Relaxed structures: PtPdSi2

Films of PtPdSi2 with (010) faces were cut to different thicknesses. Each has the bulk's composition, and bare surfaces. Indices refer to the conventional cell of the ordered crystal (P21/m). The in-plane lattice was held at the bulk's, and all atoms relaxed.

The (010) surface of PtPdSi2 (P21/m), 3.6 Å film, relaxed in PBE (GPAW):
8
Lattice="6.0747 0.0005 0 -0.0148 5.6275 0 0 0 14.7879" pbc="T T F"
Si -0.002 1.372 6.1
Si 3.025 4.256 6.1
Pt 1.519 0 7.393
Pt 4.556 0 7.395
Pd 1.511 2.814 7.398
Pd 4.549 2.814 7.39
Si 3.035 1.372 8.688
Si 6.062 4.256 8.688

The (010) surface of PtPdSi2 (P21/m), 5.4 Å film, relaxed in PBE (GPAW):
12
Lattice="6.0747 0.0005 0 -0.0148 5.6275 0 0 0 16.5758" pbc="T T F"
Si 5.724 1.798 6.625
Si 3.381 4.643 6.582
Pd 1.864 2.773 6.661
Pt 1.185 5.577 6.689
Pt 4.839 0.019 8.288
Si 2.57 1.067 8.288
Pd 4.222 2.84 8.288
Si 0.45 3.873 8.288
Pd 1.864 2.773 9.914
Pt 1.185 5.577 9.886
Si 5.724 1.798 9.95
Si 3.381 4.643 9.994
